Relaxed structures: TiAs

Films of TiAs with (11-20) faces were cut to different thicknesses. Each has the bulk's composition, and bare surfaces. The in-plane lattice was held at the bulk's, and all atoms relaxed.

The (11-20) surface of TiAs (P63/mmc), 3.6 Å film, relaxed in PBEsol (Quantum ESPRESSO):
8
Lattice="6.2608 0 0 0 6.0621 0 0 0 14.8059" pbc="T T F"
As 4.696 1.516 6.217
As 1.565 4.547 6.217
Ti 0 0 7.403
Ti 3.13 0 7.403
Ti 0 3.031 7.403
Ti 3.13 3.031 7.403
As 1.565 1.516 8.589
As 4.696 4.547 8.589

The (11-20) surface of TiAs (P63/mmc), 5.4 Å film, relaxed in PBEsol (Quantum ESPRESSO):
12
Lattice="6.2608 0 0 0 6.0621 0 0 0 16.6118" pbc="T T F"
As 5.112 1.516 6.449
As 1.149 4.547 6.449
Ti 3.13 0 6.71
Ti 3.13 3.031 6.71
Ti 0 0 8.306
As 2.024 1.516 8.306
Ti 0 3.031 8.306
As 4.237 4.547 8.306
Ti 3.13 0 9.901
Ti 3.13 3.031 9.901
As 5.112 1.516 10.162
As 1.149 4.547 10.162

The (11-20) surface of TiAs (P63/mmc), 7.2 Å film, relaxed in PBEsol (Quantum ESPRESSO):
16
Lattice="6.2608 0 0 0 6.0621 0 0 0 18.4177" pbc="T T F"
As 5.038 1.516 6.343
As 1.222 4.547 6.343
Ti 3.13 0 6.88
Ti 3.13 3.031 6.88
Ti 0 0 8.015
Ti 0 3.031 8.015
As 2.044 1.516 8.499
As 4.217 4.547 8.499
As 5.175 1.516 9.919
As 1.086 4.547 9.919
Ti 3.13 0 10.403
Ti 3.13 3.031 10.403
Ti 0 0 11.538
Ti 0 3.031 11.538
As 1.908 1.516 12.075
As 4.353 4.547 12.075

The (11-20) surface of TiAs (P63/mmc), 9.0 Å film, relaxed in PBEsol (Quantum ESPRESSO):
20
Lattice="6.2608 0 0 0 6.0621 0 0 0 20.2237" pbc="T T F"
As 5.075 1.516 6.378
As 1.186 4.547 6.378
Ti 3.13 0 6.807
Ti 3.13 3.031 6.807
Ti 0 0 8.098
Ti 0 3.031 8.098
As 2.021 1.516 8.4
As 4.24 4.547 8.4
Ti 3.13 0 10.112
As 5.277 1.516 10.112
Ti 3.13 3.031 10.112
As 0.983 4.547 10.112
As 2.021 1.516 11.824
As 4.24 4.547 11.824
Ti 0 0 12.126
Ti 0 3.031 12.126
Ti 3.13 0 13.417
Ti 3.13 3.031 13.417
As 5.075 1.516 13.846
As 1.186 4.547 13.846
